Relaxed structures: ZrSiC2

The Si and Zr atoms of ZrSiC2 were arranged in different patterns on the sites that they share. All patterns used one cell of 16 atoms with 8 of these sites, and the atoms and the lattice relaxed.

ZrSiC2 (P3m1), P3m1 order with 38% unlike pairs, relaxed in PBE (GPAW):
{"group": "P3m1", "cell": {"a": 3.321, "c": 22.509}, "sites": [["C", "1a", 0, 0, 0.0171], ["C", "1a", 0, 0, 0.2378], ["C", "1a", 0, 0, 0.488], ["C", "1a", 0, 0, 0.7386], ["C", "1b", "1/3", "2/3", 0.378], ["C", "1b", "1/3", "2/3", 0.8773], ["C", "1c", "2/3", "1/3", 0.1278], ["C", "1c", "2/3", "1/3", 0.6284], ["Si", "1a", 0, 0, 0.1536], ["Si", "1a", 0, 0, 0.4032], ["Si", "1a", 0, 0, 0.6537], ["Si", "1c", "2/3", "1/3", 0.0419], ["Zr", "1a", 0, 0, 0.9164], ["Zr", "1b", "1/3", "2/3", 0.2781], ["Zr", "1b", "1/3", "2/3", 0.7792], ["Zr", "1c", "2/3", "1/3", 0.5286]]}

ZrSiC2 (P3m1), P3m1 order with 25% unlike pairs, relaxed in PBE (GPAW):
{"group": "P3m1", "cell": {"a": 3.342, "c": 11.117}, "sites": [["C", "1a", 0, 0, 0.0028], ["C", "1a", 0, 0, 0.4994], ["C", "1b", "1/3", "2/3", 0.28], ["C", "1c", "2/3", "1/3", 0.7218], ["Si", "1a", 0, 0, 0.6733], ["Si", "1b", "1/3", "2/3", 0.4476], ["Zr", "1a", 0, 0, 0.2017], ["Zr", "1c", "2/3", "1/3", 0.9255]]}

ZrSiC2 (P3m1), P3m1 order with 12% unlike pairs, unstable to distortion according to a learned potential, relaxed in PBE (GPAW):
{"group": "P3m1", "cell": {"a": 3.333, "c": 22.327}, "sites": [["C", "1a", 0, 0, 0.012], ["C", "1a", 0, 0, 0.2629], ["C", "1a", 0, 0, 0.487], ["C", "1a", 0, 0, 0.735], ["C", "1b", "1/3", "2/3", 0.3754], ["C", "1b", "1/3", "2/3", 0.8724], ["C", "1c", "2/3", "1/3", 0.1521], ["C", "1c", "2/3", "1/3", 0.5967], ["Si", "1a", 0, 0, 0.1767], ["Si", "1a", 0, 0, 0.4012], ["Si", "1b", "1/3", "2/3", 0.2892], ["Si", "1c", "2/3", "1/3", 0.5134], ["Zr", "1a", 0, 0, 0.6362], ["Zr", "1a", 0, 0, 0.9129], ["Zr", "1b", "1/3", "2/3", 0.774], ["Zr", "1c", "2/3", "1/3", 0.0511]]}
